Tetragonal Al2ScInN4 from first principles

This crystal was derived from Y2ScInN4 (I-4m2; itself made from ScN by substitution) by replacing Y by Al.

We optimised the atoms and lattice with plane-wave r2SCAN in VASP, keeping the symmetry. We then ran the hybrid PBE0 (VASP) on the result. For comparison we relaxed it with PBEsol (VASP).

Computing times, on virtual CPUs of a shared server
Method | k-points | One run
r2SCAN (VASP) | 8×8×8 | not given
r2SCAN (GPAW) | 8×8×8 | 2.5 min on 8 CPUs
PBEsol (VASP) | 8×8×8 | not given
PBE0 (VASP) | 4×4×4 | not given
One run is the wall time to compute the 8-atom cell from scratch, at fixed geometry with those k-points, plus any analysis of its bands, orbitals and charges, which differs between methods.

A machine-learned potential finds that this structure, once disturbed, distorts and gains at least 54 meV per atom.

The crystal is tetragonal (I-4m2). Its primitive cell in fractional coordinates:
a, b, c = 5.267, 5.267, 5.267 Å; α, β, γ = 130.58°, 130.58°, 72.48°
N 0.7701 0.7701 0
N 0.2299 0.2299 0
N 0.9843 0.4843 0.5
N 0.5157 0.0157 0.5
Sc 0.25 0.75 0.5
Al 0 0 0
Al 0.75 0.25 0.5
In 0.5 0.5 0

Sc has 6 N at 2.21 to 2.26 Å; Al has 6 N at 1.95 to 2.21 Å; In has 6 N at 2.21 to 2.29 Å.

Property | Method and value
Band gap (eV) | r2SCAN gives 2.39, PBE0 gives 3.90, PBEsol gives 1.87
Formation energy (eV/atom) | r2SCAN gives −1.120, PBEsol gives −1.030
Volume per atom (Å³) | r2SCAN gives 10.30, PBEsol gives 10.24
Harmonic-mean electron mass (m_e) | r2SCAN gives 0.527, PBEsol gives 0.491
Highest TO phonon at Γ (cm⁻¹) | PBEsol gives 642

In r2SCAN the gap is indirect; the valence edge is mainly N p; the conduction edge is mainly Sc d.

At 0 K, PBEsol finds it unstable, with imaginary vibration at the zone centre (down to 76i cm⁻¹).